Relaxed structures: HgZnSiSe4

In HgZnSiSe4, every Se atom was replaced by S or Te. Each began in the structure of HgZnSiSe4, and the atoms and the lattice relaxed within its symmetry.

HgZnSiS4 (I-4), held on the lattice of HgZnSiSe4, relaxed in PBE:
{"group": "I-4", "cell": {"a": 6.0, "c": 10.466}, "sites": [["Hg", "2b", 0, 0, 0.5], ["S", "8g", 0.1977, 0.2695, 0.1355], ["Si", "2c", 0, 0.5, 0.25], ["Zn", "2a", 0, 0, 0]]}
